Relaxed structures: Y5S6

One point defect at a time was put into Y5S6: Y vacancy (site 2 of 3); Y vacancy (site 3 of 3); H interstitial. The perfect cell has 33 atoms. Its lattice was held, and the atoms relaxed.

A neutral Y vacancy (site 2 of 3) in Y5S6 (C2/m), 33-atom cell, relaxed in r2SCAN:
32
Lattice="1.1356 -5.8483 6.3526 1.1356 5.8483 6.3526 -9.0154 0 6.3519" pbc="T T T"
Y -1.124 -1.935 3.176
Y -1.124 1.934 3.176
S 0.027 -3.883 4.79
S -3.302 -1.982 4.767
S -0.011 0.008 4.771
S 0.016 3.886 4.774
Y 1.128 -1.897 6.349
Y -2.291 -0.031 6.349
Y -5.632 1.816 6.352
S -1.101 -5.841 7.934
S -4.493 -3.905 7.94
S -1.128 -1.963 7.931
S -1.14 1.966 7.915
S -4.434 0.045 7.986
Y -6.716 -3.852 9.461
Y -3.409 -1.965 9.488
Y -3.412 1.997 9.596
Y -6.719 3.883 9.569
S -2.236 -3.877 11.134
S -2.256 -0.003 11.085
S -5.635 1.944 11.117
S -5.6 -1.988 11.163
Y -1.105 -1.897 12.708
Y -4.496 0.059 12.705
Y -7.828 1.918 12.677
Y -1.164 1.918 12.732
Y -7.837 5.817 12.708
S -3.392 -1.988 14.247
S -6.756 -3.877 14.275
S -6.736 -0.003 14.325
S -6.826 3.866 14.29
S -4.559 0.045 17.424

A neutral Y vacancy (site 2 of 3) in Y5S6 (C2/m), 33-atom cell, relaxed in PBEsol:
32
Lattice="1.1206 -5.7709 6.2729 1.1206 5.7709 6.2729 -8.8966 0 6.2721" pbc="T T T"
Y -1.109 -1.913 3.136
Y -1.109 1.91 3.136
S 0.016 -3.849 4.717
S -3.283 -1.942 4.706
S 0.01 0.006 4.699
Y 1.116 -1.885 6.27
Y -8.86 -0.028 6.279
Y -2.255 -0.028 6.266
Y -5.558 1.813 6.272
S -1.108 -5.765 7.847
S -1.103 -1.921 7.843
S -1.114 1.922 7.829
S -4.399 0.031 7.879
Y -6.631 -3.808 9.353
Y -3.36 -1.935 9.372
Y -6.634 3.836 9.445
Y -3.363 1.963 9.465
S -2.208 -0.003 10.937
S -2.216 -3.842 10.98
S -5.537 -1.942 11.009
S 1.126 -1.921 10.976
S -5.562 1.916 10.976
Y -1.093 -1.885 12.548
Y -4.437 0.053 12.545
Y -7.73 1.903 12.523
Y -1.144 1.903 12.567
S -6.658 -3.842 14.11
S -3.337 -1.942 14.082
S -3.312 1.916 14.114
S -6.712 3.829 14.112
S -6.666 -0.003 14.153
S -4.475 0.031 17.212

A neutral Y vacancy (site 3 of 3) in Y5S6 (C2/m), 33-atom cell, relaxed in r2SCAN:
32
Lattice="1.1356 -5.8483 6.3526 1.1356 5.8483 6.3526 -9.0154 0 6.3519" pbc="T T T"
S -2.227 -0.008 1.596
S 0.01 0.017 4.74
S -0.03 -3.863 4.789
S -3.37 -1.952 4.779
S -3.363 1.958 4.776
S 0.014 3.855 4.776
Y -5.644 -1.932 6.423
Y -2.248 -0.004 6.352
S -4.466 -3.863 7.915
S -1.126 -1.952 7.925
S -1.133 1.958 7.929
S -4.51 3.855 7.929
S -4.507 0.017 7.965
Y -0.001 -3.9 9.504
Y -3.399 -1.965 9.539
Y 0.038 3.883 9.519
Y -3.36 1.948 9.554
S -2.269 -0.008 11.108
S -5.621 5.788 11.142
S -5.555 -1.922 11.188
S -5.62 1.976 11.152
Y -4.515 -3.948 12.646
Y -7.868 -1.932 12.634
Y -1.113 -1.893 12.705
Y -1.113 1.902 12.705
Y -4.495 0.031 12.778
Y -7.861 1.901 12.763
S -6.821 3.926 14.221
S -6.756 -3.872 14.257
S -6.755 -0.06 14.267
Y -5.62 -1.914 15.881
Y -6.746 0.031 18.984

A neutral Y vacancy (site 3 of 3) in Y5S6 (C2/m), 33-atom cell, relaxed in PBEsol:
32
Lattice="1.1206 -5.7709 6.2729 1.1206 5.7709 6.2729 -8.8966 0 6.2721" pbc="T T T"
S -2.218 -0.009 1.587
S -0.022 -3.826 4.715
S -3.335 -1.912 4.707
S 0.027 0.016 4.673
S -3.329 1.915 4.704
S 0.005 3.823 4.706
Y -5.57 -1.912 6.331
Y -2.218 -0.004 6.273
S -4.415 -3.826 7.831
S -1.102 -1.912 7.838
S -1.108 1.915 7.841
S -4.442 3.823 7.839
S -4.464 0.016 7.873
Y 0 -3.848 9.389
Y -3.353 -1.939 9.415
Y -3.317 1.923 9.429
Y 0.036 3.832 9.403
S -5.5 -1.897 11.025
S -2.219 -0.009 10.958
S -5.555 1.934 10.995
S -5.542 5.727 10.987
Y -4.454 -3.886 12.493
Y -7.763 -1.912 12.486
Y -1.098 -1.883 12.545
Y -1.098 1.889 12.545
Y -4.436 0.027 12.605
Y -7.759 1.885 12.597
S -6.658 -3.837 14.095
S -6.67 -0.044 14.103
S -6.713 3.874 14.065
Y -5.546 -1.888 15.682
Y -6.656 0.027 18.758

A neutral H interstitial in Y5S6 (C2/m), 33-atom cell, relaxed in r2SCAN:
34
Lattice="1.1356 -5.8483 6.3526 1.1356 5.8483 6.3526 -9.0154 0 6.3519" pbc="T T T"
Y -1.146 -1.881 3.196
S -0.045 -3.835 4.807
S -0.069 0.048 4.799
S -0.002 3.929 4.82
Y 1.115 -5.783 6.381
Y -2.336 -3.744 6.418
Y -5.531 -1.86 6.448
Y 1.109 -1.85 6.364
Y -2.356 -0.067 6.434
Y 1.111 1.928 6.388
H -3.408 -1.881 7.185
S -7.914 -1.917 7.94
S -1.185 2.026 7.915
S -1.149 -5.766 7.95
S -0.999 -1.862 8.046
S -4.651 0.168 8.066
Y -3.405 -1.888 9.409
Y -3.417 2.022 9.546
Y -6.807 -3.878 9.551
Y 0.003 -3.868 9.565
S -2.299 4.001 10.98
S -5.653 -5.829 11.14
S -5.641 -1.914 11.116
S -2.286 0.078 11.113
S -2.255 -3.816 11.159
S -5.634 2.059 11.191
Y -4.54 -3.887 12.699
Y -1.151 -1.819 12.712
Y -4.544 0.046 12.707
S -6.777 -3.832 14.302
S -3.418 -1.907 14.272
S -6.778 0.032 14.34
S -3.437 1.851 14.38
Y -5.648 -1.893 15.901

A neutral H interstitial in Y5S6 (C2/m), 33-atom cell, relaxed in PBEsol:
34
Lattice="1.1206 -5.7709 6.2729 1.1206 5.7709 6.2729 -8.8966 0 6.2721" pbc="T T T"
Y -1.134 -1.856 3.152
S -0.056 -3.801 4.733
S -0.049 0.049 4.729
Y 1.098 -5.707 6.299
Y -2.302 -3.693 6.333
Y 1.095 -1.839 6.284
Y -2.321 -0.053 6.348
Y 1.096 1.918 6.307
Y -5.468 -1.848 6.362
H -3.362 -1.861 7.091
S -1.158 1.98 7.829
S -1.154 -5.691 7.86
S -7.798 -1.873 7.851
S -0.986 -1.816 7.952
S -4.602 0.155 7.97
Y -3.358 -1.863 9.307
Y -6.714 -3.825 9.432
Y -0.002 -3.814 9.441
Y -3.37 1.992 9.427
S -2.281 3.968 10.839
S -5.56 -5.752 10.99
S -2.235 -3.785 11.007
S -5.576 -1.87 10.967
S 1.108 -1.876 11.017
S -2.236 0.076 10.966
S -5.57 2.014 11.036
Y -4.48 -3.825 12.543
Y -1.136 -1.808 12.554
Y -4.483 0.047 12.551
S -6.679 -3.798 14.136
S -3.362 -1.866 14.11
S -6.708 0.033 14.168
S -3.374 1.818 14.212
Y -5.574 -1.868 15.701
